Relaxed structures: TlCuSe

In TlCuSe, every Tl atom was replaced by Na or Cs. Each began in the structure of TlCuSe, and the atoms and the lattice relaxed within its symmetry.

TlCuSe (P63/mmc), relaxed in PBEsol (GPAW):
{"group": "P6_3/mmc", "cell": {"a": 4.105, "c": 9.348}, "sites": [["Cu", "2c", "1/3", "2/3", 0.25], ["Se", "2d", "1/3", "2/3", 0.75], ["Tl", "2a", 0, 0, 0]]}

TlCuSe (P63/mmc), relaxed in LDA (VASP):
{"group": "P6_3/mmc", "cell": {"a": 4.056, "c": 9.233}, "sites": [["Cu", "2c", "1/3", "2/3", 0.25], ["Se", "2d", "1/3", "2/3", 0.75], ["Tl", "2a", 0, 0, 0]]}

TlCuSe (P63/mmc), relaxed in BEEF-vdW (VASP):
{"group": "P6_3/mmc", "cell": {"a": 4.219, "c": 9.952}, "sites": [["Cu", "2c", "1/3", "2/3", 0.25], ["Se", "2d", "1/3", "2/3", 0.75], ["Tl", "2a", 0, 0, 0]]}

TlCuSe (P63/mmc), relaxed in HSE06 (VASP):
{"group": "P6_3/mmc", "cell": {"a": 4.163, "c": 9.718}, "sites": [["Cu", "2c", "1/3", "2/3", 0.25], ["Se", "2d", "1/3", "2/3", 0.75], ["Tl", "2a", 0, 0, 0]]}

TlCuSe (P63/mmc), relaxed in r2SCANh (VASP):
{"group": "P6_3/mmc", "cell": {"a": 4.124, "c": 9.713}, "sites": [["Cu", "2c", "1/3", "2/3", 0.25], ["Se", "2d", "1/3", "2/3", 0.75], ["Tl", "2a", 0, 0, 0]]}

TlCuSe (P63/mmc), relaxed in WC (SIESTA):
{"group": "P6_3/mmc", "cell": {"a": 4.159, "c": 9.336}, "sites": [["Cu", "2c", "1/3", "2/3", 0.25], ["Se", "2d", "1/3", "2/3", 0.75], ["Tl", "2a", 0, 0, 0]]}

NaCuSe (P63/mmc), relaxed in PBEsol (GPAW):
{"group": "P6_3/mmc", "cell": {"a": 4.082, "c": 8.232}, "sites": [["Cu", "2c", "1/3", "2/3", 0.25], ["Na", "2a", 0, 0, 0], ["Se", "2d", "1/3", "2/3", 0.75]]}

NaCuSe (P63/mmc), relaxed in LDA (VASP):
{"group": "P6_3/mmc", "cell": {"a": 4.031, "c": 8.01}, "sites": [["Cu", "2c", "1/3", "2/3", 0.25], ["Na", "2a", 0, 0, 0], ["Se", "2d", "1/3", "2/3", 0.75]]}

NaCuSe (P63/mmc), relaxed in BEEF-vdW (VASP):
{"group": "P6_3/mmc", "cell": {"a": 4.188, "c": 8.3}, "sites": [["Cu", "2c", "1/3", "2/3", 0.25], ["Na", "2a", 0, 0, 0], ["Se", "2d", "1/3", "2/3", 0.75]]}

NaCuSe (P63/mmc), relaxed in r2SCAN (VASP):
{"group": "P6_3/mmc", "cell": {"a": 4.099, "c": 8.183}, "sites": [["Cu", "2c", "1/3", "2/3", 0.25], ["Na", "2a", 0, 0, 0], ["Se", "2d", "1/3", "2/3", 0.75]]}

NaCuSe (P63/mmc), relaxed in r2SCANh (VASP):
{"group": "P6_3/mmc", "cell": {"a": 4.1, "c": 8.112}, "sites": [["Cu", "2c", "1/3", "2/3", 0.25], ["Na", "2a", 0, 0, 0], ["Se", "2d", "1/3", "2/3", 0.75]]}

NaCuSe (P63/mmc), relaxed in WC (SIESTA):
{"group": "P6_3/mmc", "cell": {"a": 4.132, "c": 8.143}, "sites": [["Cu", "2c", "1/3", "2/3", 0.25], ["Na", "2a", 0, 0, 0], ["Se", "2d", "1/3", "2/3", 0.75]]}

CsCuSe (P63/mmc), relaxed in PBEsol (GPAW):
{"group": "P6_3/mmc", "cell": {"a": 4.171, "c": 10.931}, "sites": [["Cs", "2a", 0, 0, 0], ["Cu", "2c", "1/3", "2/3", 0.25], ["Se", "2d", "1/3", "2/3", 0.75]]}

CsCuSe (P63/mmc), relaxed in LDA (VASP):
{"group": "P6_3/mmc", "cell": {"a": 4.11, "c": 10.782}, "sites": [["Cs", "2a", 0, 0, 0], ["Cu", "2c", "1/3", "2/3", 0.25], ["Se", "2d", "1/3", "2/3", 0.75]]}

CsCuSe (P63/mmc), relaxed in BEEF-vdW (VASP):
{"group": "P6_3/mmc", "cell": {"a": 4.32, "c": 11.261}, "sites": [["Cs", "2a", 0, 0, 0], ["Cu", "2c", "1/3", "2/3", 0.25], ["Se", "2d", "1/3", "2/3", 0.75]]}

CsCuSe (P63/mmc), relaxed in HSE06 (VASP):
{"group": "P6_3/mmc", "cell": {"a": 4.254, "c": 11.082}, "sites": [["Cs", "2a", 0, 0, 0], ["Cu", "2c", "1/3", "2/3", 0.25], ["Se", "2d", "1/3", "2/3", 0.75]]}

CsCuSe (P63/mmc), relaxed in r2SCANh (VASP):
{"group": "P6_3/mmc", "cell": {"a": 4.211, "c": 11.114}, "sites": [["Cs", "2a", 0, 0, 0], ["Cu", "2c", "1/3", "2/3", 0.25], ["Se", "2d", "1/3", "2/3", 0.75]]}

CsCuSe (P63/mmc), held on the lattice of TlCuSe, relaxed in PBEsol (GPAW):
{"group": "P6_3/mmc", "cell": {"a": 4.105, "c": 9.348}, "sites": [["Cs", "2a", 0, 0, 0], ["Cu", "2c", "1/3", "2/3", 0.25], ["Se", "2d", "1/3", "2/3", 0.75]]}

CsCuSe (P63/mmc), held on the lattice of TlCuSe, relaxed in LDA (VASP):
{"group": "P6_3/mmc", "cell": {"a": 4.057, "c": 9.233}, "sites": [["Cs", "2a", 0, 0, 0], ["Cu", "2c", "1/3", "2/3", 0.25], ["Se", "2d", "1/3", "2/3", 0.75]]}

CsCuSe (P63/mmc), held on the lattice of TlCuSe, relaxed in BEEF-vdW (VASP):
{"group": "P6_3/mmc", "cell": {"a": 4.219, "c": 9.952}, "sites": [["Cs", "2a", 0, 0, 0], ["Cu", "2c", "1/3", "2/3", 0.25], ["Se", "2d", "1/3", "2/3", 0.75]]}

CsCuSe (P63/mmc), held on the lattice of TlCuSe, relaxed in r2SCAN (VASP):
{"group": "P6_3/mmc", "cell": {"a": 4.123, "c": 9.731}, "sites": [["Cs", "2a", 0, 0, 0], ["Cu", "2c", "1/3", "2/3", 0.25], ["Se", "2d", "1/3", "2/3", 0.75]]}

CsCuSe (P63/mmc), held on the lattice of TlCuSe, relaxed in HSE06 (VASP):
{"group": "P6_3/mmc", "cell": {"a": 4.163, "c": 9.715}, "sites": [["Cs", "2a", 0, 0, 0], ["Cu", "2c", "1/3", "2/3", 0.25], ["Se", "2d", "1/3", "2/3", 0.75]]}

CsCuSe (P63/mmc), held on the lattice of TlCuSe, relaxed in r2SCANh (VASP):
{"group": "P6_3/mmc", "cell": {"a": 4.124, "c": 9.716}, "sites": [["Cs", "2a", 0, 0, 0], ["Cu", "2c", "1/3", "2/3", 0.25], ["Se", "2d", "1/3", "2/3", 0.75]]}
